Crystal record: Zr2TiPt9 (P-3m1)

This crystal was derived from TiPt3 (Pm-3m) by replacing 66.7% of the Ti by Zr in an ordered pattern.

Method
Structure relaxed by r2SCAN in the program VASP. Relaxed separately: PBEsol (VASP) and the machine-learned potential MACE-MPA-0.

Computing times, on virtual CPUs of a shared Intel Xeon server
Method | k-points | One run
r2SCAN (VASP) | 7×7×5 | not given
r2SCAN (GPAW) | 7×7×5 | 5.3 min on 8 CPUs
PBEsol (VASP) | 7×7×5 | not given
OFR2 (VASP) | 7×7×5 | not given
MACE-MPA-0 | n/a | under 1 s on 1 CPU
One run is the wall time to compute the 12-atom cell from scratch, at fixed geometry with those k-points, plus any analysis of its bands, orbitals and charges, which differs between methods.

The density of states is a broadened average over interpolated bands, and can be 20% or more from the value at the Fermi level itself.

Structure
The crystal is trigonal (P-3m1). Its primitive cell in extended XYZ format, in Å:
12
Lattice="3.9941 0 3.9941 0 3.9941 3.9941 -3.9901 -3.9901 3.9901" pbc="T T T"
Zr -3.978 -3.978 3.978
Zr -0.01 -0.01 7.998
Ti 0.001 0.001 3.993
Pt -0.004 1.973 2.021
Pt 0.001 1.998 5.99
Pt 0.007 -1.97 5.964
Pt 1.973 -0.004 2.021
Pt 1.998 0.001 5.99
Pt -1.97 0.007 5.964
Pt -1.97 -1.97 3.987
Pt 1.973 1.973 3.998
Pt 1.998 1.998 7.987

Properties
Method | Formation energy (eV/atom) | Volume per atom (Å³) | Bulk modulus (GPa) | Density of states within 0.4 eV of E_F (states/eV per atom)
r2SCAN | −1.043 | 15.91 | n/a | 0.43
PBEsol | −0.991 | 15.59 | n/a | 0.46
MACE-MPA-0 | −0.957 | 16.19 | 241 | n/a

It has no band gap in r2SCAN, and the states at the Fermi level are mainly Ti d and Pt d. The force field EAM disagrees on the bulk modulus, giving 159 GPa.

Stability
At 0 K, MACE-MPA-0 finds no imaginary vibration at the zone centre. Its r2SCAN energy of mixing from TiPt3 and ZrPt3 in the Pm-3m structure is +8 meV/atom.